Relaxed structures: FeTeSe

In FeTeSe, one Se atom in 8 was replaced by Cl or Br. All runs used one cell of 24 atoms, in which the atoms and the lattice relaxed.

FeTeSe (P2/m), relaxed in PBEsol:
{"group": "P2/m", "cell": {"a": 5.004, "b": 3.696, "c": 5.948, "beta": 93.23}, "sites": [["Fe", "1a", 0, 0, 0], ["Fe", "1h", 0.5, 0.5, 0.5], ["Se", "2n", 0.2699, 0.5, 0.1394], ["Te", "2m", 0.2298, 0, 0.644]]}

Cl substituting for Se in FeTeSe (P2/m), 1 in 8, spin-polarized, relaxed in PBEsol:
24
Lattice="-4.683 0 -5.8997 5.4165 0 -5.9694 -5.0498 -7.3739 0.0349" pbc="T T T"
Cl -3.102 -5.53 -10.944
Te -0.554 -3.7 -9.756
Te -0.576 -0.016 -9.751
Fe -1.98 -5.53 -8.857
Fe -1.97 -1.847 -8.875
Te 1.666 -0.011 -8.056
Te -3.384 -3.676 -8.021
Se -5.863 -5.53 -6.792
Se -0.954 -5.53 -6.768
Se -0.924 -1.846 -6.756
Fe 5.36 -0.021 -5.974
Fe -4.665 -3.677 -5.91
Fe 0.311 -3.666 -5.939
Fe 0.385 -0.01 -5.945
Se -3.366 -5.53 -5.087
Se 1.671 -1.855 -5.113
Se -3.379 -1.832 -5.079
Te -5.97 -7.361 -3.787
Te -0.943 -3.671 -3.817
Fe -2.326 -5.53 -2.95
Fe -2.337 -1.84 -2.941
Te -3.752 -7.367 -2.069
Te -3.752 -3.693 -2.069
Se -1.291 -1.841 -0.822

Br substituting for Se in FeTeSe (P2/m), 1 in 8, spin-polarized, relaxed in PBEsol:
24
Lattice="-4.7058 0 -5.9276 5.4065 0 -5.9688 -5.0561 -7.3979 0.0206" pbc="T T T"
Br -3.077 -5.548 -11.031
Te -0.577 -3.704 -9.769
Te -0.606 -0.017 -9.774
Fe -1.99 -5.548 -8.857
Fe -2.002 -1.851 -8.907
Te 1.647 -0.012 -8.07
Te -3.409 -3.687 -8.049
Se -5.88 -5.548 -6.831
Se -0.98 -5.548 -6.771
Se -0.957 -1.837 -6.775
Fe 0.283 -3.654 -5.959
Fe 0.363 0 -5.957
Fe 5.34 -0.045 -5.98
Fe -4.693 -3.699 -5.937
Se -3.387 -5.548 -5.104
Se 1.65 -1.852 -5.126
Se -3.406 -1.847 -5.105
Te -5.984 -7.393 -3.8
Te -0.956 -3.682 -3.826
Fe -2.338 -5.548 -2.956
Fe -2.353 -1.848 -2.959
Te -3.767 -3.696 -2.092
Te 1.289 -0.003 -2.112
Se -1.307 -1.862 -0.827
